Crystal record: Nb2W3S2Se8 (P3m1)

This crystal was modelled from Ta2Sn3S2Se8 (P3m1; itself made from SnSe2 by substitution) by replacing Ta by Nb, then replacing Sn by W.

r2SCAN+rVV10: meta-GGA DFT (VASP), gave the structure
HSE06: hybrid DFT (VASP), at the r2SCAN+rVV10 geometry

Computing times, on virtual CPUs of a shared Intel Xeon server
Method | k-points | One run
r2SCAN+rVV10 (VASP) | 9×9×1 | 3.6 min on 16 CPUs
MVS (VASP) | 9×9×1 | 4.5 min on 2 CPUs
HSE06 (VASP) | 10×10×1 | 52 min on 16 CPUs
One run is the wall time to compute the 15-atom cell from scratch, at fixed geometry with those k-points, plus any analysis of its bands, orbitals and charges, which differs between methods. HSE06 (VASP) takes its exact exchange from every second k-point along each axis.

A machine-learned potential finds that this structure, once disturbed, distorts and gains at least 96 meV per atom. The formation energy's elemental references include the S8 molecule. HSE06 tends to make a metal's bands too wide and its moments too large, so a GGA is often nearer to measurement. The density of states is a broadened average over interpolated bands, and can be 20% or more from the value at the Fermi level itself.

data_Nb2W3S2Se8
_symmetry_space_group_name_H-M 'P3m1'
_symmetry_Int_Tables_number 156
_cell_length_a 3.379
_cell_length_b 3.379
_cell_length_c 31.376
_cell_angle_alpha 90
_cell_angle_beta 90
_cell_angle_gamma 120
loop_
_atom_site_label
_atom_site_fract_x
_atom_site_fract_y
_atom_site_fract_z
S1 0.3333 0.6667 0.0526
S2 0.6667 0.3333 0.5487
Se1 0.6667 0.3333 0.1445
Se2 0.6667 0.3333 0.3501
Se3 0.3333 0.6667 0.2528
Se4 0.3333 0.6667 0.4548
Se5 0.6667 0.3333 0.7471
Se6 0.3333 0.6667 0.6477
Se7 0.6667 0.3333 0.9499
Se8 0.3333 0.6667 0.8519
W1 0 0 0.4024
W2 0 0 0.5948
W3 0 0 0.7995
Nb1 0 0 0.0045
Nb2 0 0 0.1986

Formation energy (eV/atom): r2SCAN+rVV10 gives −0.630
Volume per atom (Å³): r2SCAN+rVV10 gives 20.68
Density of states within 0.4 eV of E_F (states/eV per atom): r2SCAN+rVV10 gives 0.43, HSE06 gives 0.34

It has no band gap in r2SCAN+rVV10, and the states at the Fermi level are mainly Nb d, W d and Se p. It has none in HSE06 either.